Relaxed structures: Ga3BP3Sb

In Ga3BP3Sb, every Sb atom was replaced by As or Bi. Each began in the structure of Ga3BP3Sb, and the atoms and the lattice relaxed within its symmetry.

Ga3BP3Sb (Amm2), relaxed in rev-vdW-DF2 (VASP):
{"group": "Amm2", "cell": {"a": 3.836, "b": 7.631, "c": 10.912}, "sites": [["B", "2a", 0, 0, 0.4851], ["Ga", "2a", 0, 0, 0.9991], ["Ga", "4e", 0.5, 0.2343, 0.2577], ["P", "2b", 0.5, 0, 0.1226], ["P", "4d", 0, 0.2231, 0.385], ["Sb", "2b", 0.5, 0, 0.6076]]}

Ga3BP3As (Amm2), relaxed in PBEsol (our DFT code):
{"group": "Amm2", "cell": {"a": 3.727, "b": 7.437, "c": 10.602}, "sites": [["As", "2b", 0.5, 0, 0.6066], ["B", "2a", 0, 0, 0.493], ["Ga", "2a", 0, 0, 0.9982], ["Ga", "4e", 0.5, 0.2444, 0.2533], ["P", "2b", 0.5, 0, 0.1234], ["P", "4d", 0, 0.2251, 0.3861]]}

Ga3BP3As (Amm2), relaxed in rev-vdW-DF2 (VASP):
{"group": "Amm2", "cell": {"a": 3.756, "b": 7.486, "c": 10.678}, "sites": [["As", "2b", 0.5, 0, 0.6067], ["B", "2a", 0, 0, 0.4921], ["Ga", "2a", 0, 0, 0.9987], ["Ga", "4e", 0.5, 0.2442, 0.2534], ["P", "2b", 0.5, 0, 0.1236], ["P", "4d", 0, 0.2252, 0.386]]}

Ga3BP3Bi (Amm2), relaxed in PBEsol (our DFT code):
{"group": "Amm2", "cell": {"a": 3.85, "b": 7.635, "c": 10.946}, "sites": [["B", "2a", 0, 0, 0.4812], ["Bi", "2b", 0.5, 0, 0.6088], ["Ga", "2a", 0, 0, 0.9991], ["Ga", "4e", 0.5, 0.2296, 0.2598], ["P", "2b", 0.5, 0, 0.1218], ["P", "4d", 0, 0.222, 0.3848]]}

Ga3BP3Bi (Amm2), relaxed in rev-vdW-DF2 (VASP):
{"group": "Amm2", "cell": {"a": 3.878, "b": 7.691, "c": 11.031}, "sites": [["B", "2a", 0, 0, 0.4805], ["Bi", "2b", 0.5, 0, 0.6086], ["Ga", "2a", 0, 0, 0.9997], ["Ga", "4e", 0.5, 0.23, 0.2597], ["P", "2b", 0.5, 0, 0.1223], ["P", "4d", 0, 0.2217, 0.3847]]}

Ga3BP3Bi (Amm2), relaxed in r2SCAN+D3(BJ) (our DFT code):
{"group": "Amm2", "cell": {"a": 3.843, "b": 7.629, "c": 10.935}, "sites": [["B", "2a", 0, 0, 0.4812], ["Bi", "2b", 0.5, 0, 0.6095], ["Ga", "2a", 0, 0, 0.9994], ["Ga", "4e", 0.5, 0.2298, 0.2596], ["P", "2b", 0.5, 0, 0.122], ["P", "4d", 0, 0.2228, 0.3844]]}

Ga3BP3As (Amm2), held on the lattice of Ga3BP3Sb, relaxed in r2SCAN (our DFT code):
{"group": "Amm2", "cell": {"a": 3.819, "b": 7.607, "c": 10.87}, "sites": [["As", "2b", 0.5, 0, 0.6075], ["B", "2a", 0, 0, 0.4912], ["Ga", "2a", 0, 0, 0.0001], ["Ga", "4e", 0.5, 0.2431, 0.2532], ["P", "2b", 0.5, 0, 0.1239], ["P", "4d", 0, 0.2262, 0.3854]]}

Ga3BP3As (Amm2), held on the lattice of Ga3BP3Sb, relaxed in PBEsol (our DFT code):
{"group": "Amm2", "cell": {"a": 3.807, "b": 7.576, "c": 10.83}, "sites": [["As", "2b", 0.5, 0, 0.6065], ["B", "2a", 0, 0, 0.4916], ["Ga", "2a", 0, 0, 0.9996], ["Ga", "4e", 0.5, 0.2434, 0.2534], ["P", "2b", 0.5, 0, 0.1237], ["P", "4d", 0, 0.2251, 0.3859]]}

Ga3BP3As (Amm2), held on the lattice of Ga3BP3Sb, relaxed in rev-vdW-DF2 (VASP):
{"group": "Amm2", "cell": {"a": 3.836, "b": 7.632, "c": 10.912}, "sites": [["As", "2b", 0.5, 0, 0.6066], ["B", "2a", 0, 0, 0.4907], ["Ga", "2a", 0, 0, 0.0001], ["Ga", "4e", 0.5, 0.2431, 0.2534], ["P", "2b", 0.5, 0, 0.1239], ["P", "4d", 0, 0.2251, 0.3859]]}
